Relaxed structures: HfZrTaO6

The Ta and Hf atoms of HfZrTaO6 were arranged in different patterns on the sites that they share. All patterns used one cell of 18 atoms with 4 of these sites, and the atoms and the lattice relaxed.

HfZrTaO6 (Cmcm), relaxed in PBEsol (VASP):
{"group": "Cmcm", "cell": {"a": 5.002, "b": 15.067, "c": 5.022}, "sites": [["Hf", "4c", 0, 0.4168, 0.25], ["O", "8e", 0.2456, 0, 0], ["O", "16h", 0.2487, 0.1647, 0.0014], ["Ta", "4c", 0, 0.0831, 0.25], ["Zr", "4c", 0, 0.2496, 0.75]]}

HfZrTaO6 (Cmmm), relaxed in PBEsol (VASP):
{"group": "Cmmm", "cell": {"a": 5.029, "b": 15.062, "c": 4.997}, "sites": [["Hf", "4j", 0, 0.1686, 0.5], ["O", "8m", 0.25, 0.25, 0.2444], ["O", "16r", 0.2495, 0.4145, 0.2493], ["Ta", "4i", 0, 0.3355, 0], ["Zr", "2a", 0, 0, 0], ["Zr", "2c", 0, 0.5, 0.5]]}
